Tetragonal AgAu3Al4 from first principles

AgAu3Al4 was derived from AuAl (P4/nmm) by replacing 25% of the Au by Ag in an ordered pattern.

Method
r2SCAN: meta-GGA DFT (our DFT code), gave the structure
PBEsol: plane-wave DFT (our DFT code), relaxed for itself
PET-OMAD-S: machine-learned potential, relaxed for itself

Computing times, on virtual CPUs of a shared Intel Xeon server
Method | k-points | One run
r2SCAN (our DFT code) | 8×8×8 | 2.9 min on 1 CPU
PBEsol (our DFT code) | 8×8×8 | 2.3 min on 1 CPU
PET-OMAD-S | n/a | under 1 s on 1 CPU
One run is the wall time to compute the 8-atom cell from scratch, at fixed geometry with those k-points, plus any analysis of its bands, orbitals and charges, which differs between methods.

The density of states is a broadened average over interpolated bands, and can be 20% or more from the value at the Fermi level itself.

Structure
{"space_group": "I4mm (No. 107)", "abc_angstrom": [5.004, 5.004, 10.629], "angles": [90, 90, 90], "sites": [["Al", "2a", 0, 0, 0.0776], ["Al", "2a", 0, 0, 0.5756], ["Al", "4b", 0, 0.5, 0.4246], ["Ag", "2a", 0, 0, 0.8264], ["Au", "2a", 0, 0, 0.3346], ["Au", "4b", 0, 0.5, 0.1683]]}

Properties
Formation energy (eV/atom): r2SCAN gives −0.284, PBEsol gives −0.327, PET-OMAD-S gives −0.332
Volume per atom (Å³): r2SCAN gives 16.63, PBEsol gives 16.40, PET-OMAD-S gives 16.33
Density of states within 0.4 eV of E_F (states/eV per atom): r2SCAN gives 0.26, PBEsol gives 0.27

It has no band gap in r2SCAN. RPA@r2SCAN in the program VASP has no result, as it didn't converge within the allowed steps.

Stability
At 0 K, r2SCAN finds no imaginary vibration at the zone centre, though PBEsol finds almost no stiffness against one strain.